Relaxed structures: CdZnO2

One point defect at a time was put into CdZnO2: O vacancy (site 4 of 6); Cd-on-Zn antisite (site 2 of 3); Zn vacancy (site 3 of 3). The perfect cell has 36 atoms. Its lattice was held, and the atoms relaxed.

CdZnO2 (Cm), relaxed in PBE (VASP):
{"group": "Cm", "cell": {"a": 12.671, "b": 3.449, "c": 8.279, "beta": 104.58}, "sites": [["Cd", "2a", 0.0499, 0.5, 0.1088], ["Cd", "2a", 0.2265, 0, 0.4551], ["Cd", "2a", 0.2822, 0, 0.0492], ["O", "2a", 0.0151, 0, 0.6496], ["O", "2a", 0.0642, 0, 0.2777], ["O", "2a", 0.1741, 0.5, 0.9647], ["O", "2a", 0.2373, 0.5, 0.6238], ["O", "2a", 0.363, 0, 0.3266], ["O", "2a", 0.4041, 0, 0.8956], ["Zn", "2a", 0.1052, 0.5, 0.7198], ["Zn", "2a", 0.3906, 0.5, 0.7674], ["Zn", "2a", 0.4482, 0.5, 0.4009]]}

A neutral O vacancy (site 4 of 6) in CdZnO2 (Cm), 36-atom cell, relaxed in PBE (VASP):
35
Lattice="-6.3357 -5.1742 0.0005 6.3357 -5.1742 -0.0005 -2.0836 0 8.0127" pbc="T T T"
Cd -2.878 -5.165 0.377
Cd 3.458 -3.459 0.377
Cd 3.461 -6.899 0.696
Cd 0.425 -8.603 0.84
Cd 0.425 -5.194 0.84
Cd 0.361 -1.725 0.864
O 0.267 -6.899 2.233
O -6.167 -5.169 2.221
O 0.168 -3.455 2.22
O -2.464 -8.565 2.613
O -2.464 -5.233 2.613
Zn -1.446 -6.899 3.212
Zn 4.886 -4.946 3.289
Zn -1.45 -3.678 3.289
Cd 2.234 -6.899 3.401
Cd -4.46 -5.16 3.651
Cd 1.876 -3.464 3.651
O 1.737 -5.266 4.9
O -4.598 -3.357 4.901
O -4.653 -6.899 4.991
O -1.181 -6.899 5.207
O -7.507 -5.159 5.225
O -1.171 -3.464 5.224
Zn -0.093 -8.546 5.767
Zn -0.093 -5.252 5.767
Zn -0.181 -1.725 5.771
Zn -2.999 -6.899 6.141
Zn 3.296 -5.205 6.164
Zn -3.04 -3.419 6.164
O -3.098 -8.631 7.165
O -3.098 -5.167 7.165
O -3.187 -1.725 7.238
O -6.175 -6.899 7.742
O 0.232 -5.217 7.723
O -6.104 -3.407 7.724

A neutral Cd-on-Zn antisite (site 2 of 3) in CdZnO2 (Cm), 36-atom cell, relaxed in PBE (VASP):
36
Lattice="-6.3357 -5.1742 0.0005 6.3357 -5.1742 -0.0005 -2.0836 0 8.0127" pbc="T T T"
Cd 3.426 -6.912 0.438
Cd -2.862 -5.174 0.396
Cd 3.426 -3.437 0.438
Cd 0.428 -8.603 0.889
Cd 0.391 -5.174 0.869
Cd 0.428 -1.745 0.889
O 0.217 -6.886 2.227
O -6.074 -5.174 2.195
O 0.217 -3.462 2.227
O -2.409 -8.631 2.637
O -2.424 -5.174 2.618
O -2.409 -1.717 2.637
Zn -1.499 -6.893 3.218
Zn 4.879 -5.174 3.178
Zn -1.499 -3.455 3.218
Cd 1.917 -6.902 3.613
Cd -4.422 -5.174 3.647
Cd 1.917 -3.446 3.613
O 1.561 -5.174 4.902
O -4.592 -6.913 4.977
O -4.592 -3.435 4.977
O -7.314 -5.174 5.127
O -1.173 -6.913 5.207
O -1.173 -3.435 5.207
Zn -0.111 -8.597 5.75
Zn -0.111 -1.751 5.75
Zn -0.224 -5.174 5.769
Zn -2.981 -6.87 6.149
Zn -2.981 -3.478 6.149
Cd 3.371 -5.174 6.153
O -3.086 -5.174 7.181
O -3.123 -8.474 7.29
O -3.123 -1.875 7.29
O -6.146 -6.886 7.715
O 0.192 -5.174 7.727
O -6.146 -3.462 7.715

A neutral Zn vacancy (site 3 of 3) in CdZnO2 (Cm), 36-atom cell, spin-polarized, relaxed in PBE (VASP):
35
Lattice="-6.3357 -5.1742 0.0005 6.3357 -5.1742 -0.0005 -2.0836 0 8.0127" pbc="T T T"
Cd 3.438 -6.869 0.388
Cd 3.438 -3.479 0.388
Cd -3.132 -5.174 0.536
Cd 0.364 -8.546 0.862
Cd 0.294 -5.174 0.889
Cd 0.364 -1.803 0.862
O -5.24 -5.174 1.761
O 0.275 -6.888 2.276
O 0.275 -3.46 2.276
O -2.509 -8.339 2.5
O -2.509 -2.01 2.5
O -2.319 -5.174 2.677
Zn -1.464 -6.877 3.241
Zn -1.464 -3.471 3.241
Cd 2.019 -6.866 3.647
Cd 2.019 -3.482 3.647
Cd -4.385 -5.174 3.71
O -4.649 -6.924 4.989
O 1.711 -5.174 5.027
O -4.649 -3.425 4.989
O -1.2 -6.883 5.238
O -1.2 -3.465 5.238
O -7.455 -5.174 5.42
Zn -0.193 -8.624 5.739
Zn -0.193 -1.725 5.739
Zn -0.187 -5.174 5.778
Zn 3.383 -5.174 6.145
Zn -3.047 -6.87 6.196
Zn -3.047 -3.478 6.196
O -3.116 -8.624 7.18
O -3.116 -1.724 7.18
O -3.245 -5.174 7.254
O 0.175 -8.537 7.658
O 0.114 -5.174 7.743
O 0.175 -1.812 7.658
